Relaxed structures: Hf9InGa26

A second In atom was put on Ga sites at different distances from the first, in In-doped HfGa3. All runs used one cell of 36 atoms, in which the atoms and the lattice relaxed.

Hf9InGa26 (I-4m2), relaxed in r2SCAN:
{"group": "I-4m2", "cell": {"a": 11.606, "c": 9.078}, "sites": [["Ga", "2b", 0, 0, 0.5], ["Ga", "2d", 0, 0.5, 0.75], ["Ga", "8g", 0.1667, 0.1667, 0], ["Ga", "8h", 0.166, 0.334, 0.75], ["Ga", "8h", 0.1711, 0.3289, 0.25], ["Ga", "8i", 0, 0.1656, 0.7503], ["Ga", "8i", 0, 0.168, 0.2508], ["Ga", "8i", 0, 0.3333, 0.5055], ["Hf", "2a", 0, 0, 0], ["Hf", "8g", 0.1665, 0.1665, 0.5], ["Hf", "8i", 0, 0.3312, 0.9968], ["In", "2c", 0, 0.5, 0.25]]}

Hf9InGa26 (I-4m2), relaxed in PBEsol:
{"group": "I-4m2", "cell": {"a": 11.562, "c": 9.007}, "sites": [["Ga", "2b", 0, 0, 0.5], ["Ga", "2d", 0, 0.5, 0.75], ["Ga", "8g", 0.1667, 0.1667, 0], ["Ga", "8h", 0.1659, 0.3341, 0.75], ["Ga", "8h", 0.171, 0.329, 0.25], ["Ga", "8i", 0, 0.1655, 0.7502], ["Ga", "8i", 0, 0.168, 0.2507], ["Ga", "8i", 0, 0.3332, 0.5049], ["Hf", "2a", 0, 0, 0], ["Hf", "8g", 0.1665, 0.1665, 0.5], ["Hf", "8i", 0, 0.3313, 0.9968], ["In", "2c", 0, 0.5, 0.25]]}

Hf9In2Ga25 (C2/m), close pair, relaxed in r2SCAN:
{"group": "C2/m", "cell": {"a": 9.125, "b": 16.468, "c": 9.408, "beta": 118.95}, "sites": [["Ga", "2d", 0, 0.5, 0.5], ["Ga", "4g", 0, 0.0823, 0], ["Ga", "4g", 0, 0.2447, 0], ["Ga", "4h", 0, 0.1666, 0.5], ["Ga", "4i", 0.1588, 0, 0.8331], ["Ga", "8j", 0.1654, 0.2512, 0.3329], ["Ga", "8j", 0.1666, 0.0837, 0.3327], ["Ga", "8j", 0.1713, 0.4171, 0.3413], ["Ga", "8j", 0.1726, 0.3333, 0.8333], ["Hf", "2c", 0, 0, 0.5], ["Hf", "4h", 0, 0.3331, 0.5], ["Hf", "4i", 0.1703, 0.5, 0.8297], ["Hf", "8j", 0.1619, 0.1677, 0.8306], ["In", "4g", 0, 0.4127, 0]]}

Hf9In2Ga25 (C2/m), close pair, relaxed in PBEsol:
{"group": "C2/m", "cell": {"a": 9.052, "b": 16.403, "c": 9.362, "beta": 118.85}, "sites": [["Ga", "2b", 0, 0.5, 0], ["Ga", "4g", 0, 0.1667, 0], ["Ga", "4h", 0, 0.0823, 0.5], ["Ga", "4h", 0, 0.2447, 0.5], ["Ga", "4i", 0.1594, 0, 0.333], ["Ga", "8j", 0.1657, 0.2512, 0.833], ["Ga", "8j", 0.1664, 0.0838, 0.8327], ["Ga", "8j", 0.1711, 0.4171, 0.8411], ["Ga", "8j", 0.172, 0.3333, 0.3332], ["Hf", "2a", 0, 0, 0], ["Hf", "4g", 0, 0.3332, 0], ["Hf", "4i", 0.1704, 0.5, 0.3298], ["Hf", "8j", 0.1619, 0.1677, 0.3307], ["In", "4h", 0, 0.4128, 0.5]]}

Hf9In2Ga25 (Imm2), middle pair, relaxed in r2SCAN:
{"group": "Imm2", "cell": {"a": 11.636, "b": 11.645, "c": 9.128}, "sites": [["Ga", "2a", 0, 0, 0.4181], ["Ga", "2a", 0, 0, 0.9174], ["Ga", "2b", 0, 0.5, 0.1768], ["Ga", "4c", 0.1668, 0, 0.6722], ["Ga", "4c", 0.1675, 0.5, 0.4168], ["Ga", "4d", 0, 0.1664, 0.1673], ["Ga", "4d", 0, 0.3235, 0.9171], ["Ga", "4d", 0, 0.3346, 0.4164], ["Ga", "8e", 0.1623, 0.1699, 0.4163], ["Ga", "8e", 0.1664, 0.3332, 0.6621], ["Ga", "8e", 0.1678, 0.1671, 0.9158], ["Hf", "2b", 0, 0.5, 0.6596], ["Hf", "4c", 0.1648, 0, 0.1634], ["Hf", "4d", 0, 0.166, 0.6664], ["Hf", "8e", 0.1668, 0.3313, 0.1695], ["In", "4c", 0.165, 0.5, 0.917]]}

Hf9In2Ga25 (Imm2), middle pair, relaxed in PBEsol:
{"group": "Imm2", "cell": {"a": 11.59, "b": 11.599, "c": 9.054}, "sites": [["Ga", "2a", 0, 0, 0.4179], ["Ga", "2a", 0, 0, 0.9172], ["Ga", "2b", 0, 0.5, 0.1759], ["Ga", "4c", 0.1668, 0, 0.6715], ["Ga", "4c", 0.1676, 0.5, 0.4167], ["Ga", "4d", 0, 0.1664, 0.1672], ["Ga", "4d", 0, 0.3237, 0.9171], ["Ga", "4d", 0, 0.3346, 0.4164], ["Ga", "8e", 0.1624, 0.1697, 0.4164], ["Ga", "8e", 0.1664, 0.3331, 0.6626], ["Ga", "8e", 0.1678, 0.1669, 0.9159], ["Hf", "2b", 0, 0.5, 0.6595], ["Hf", "4c", 0.1649, 0, 0.1634], ["Hf", "4d", 0, 0.1661, 0.6664], ["Hf", "8e", 0.1667, 0.3313, 0.1695], ["In", "4c", 0.165, 0.5, 0.917]]}

Hf9In2Ga25 (I4/mmm), far pair, relaxed in r2SCAN:
{"group": "I4/mmm", "cell": {"a": 11.645, "c": 9.122}, "sites": [["Ga", "2b", 0, 0, 0.5], ["Ga", "8h", 0.1667, 0.1667, 0], ["Ga", "8j", 0, 0.3329, 0.5], ["Ga", "16k", 0.1701, 0.3299, 0.25], ["Ga", "16n", 0, 0.1669, 0.2505], ["Hf", "2a", 0, 0, 0], ["Hf", "8h", 0.1663, 0.1663, 0.5], ["Hf", "8i", 0, 0.329, 0], ["In", "4d", 0, 0.5, 0.25]]}

Hf9In2Ga25 (I4/mmm), far pair, relaxed in PBEsol:
{"group": "I4/mmm", "cell": {"a": 11.598, "c": 9.049}, "sites": [["Ga", "2b", 0, 0, 0.5], ["Ga", "8h", 0.1666, 0.1666, 0], ["Ga", "8j", 0, 0.3329, 0.5], ["Ga", "16k", 0.17, 0.33, 0.25], ["Ga", "16n", 0, 0.1668, 0.2505], ["Hf", "2a", 0, 0, 0], ["Hf", "8h", 0.1664, 0.1664, 0.5], ["Hf", "8i", 0, 0.3291, 0], ["In", "4d", 0, 0.5, 0.25]]}
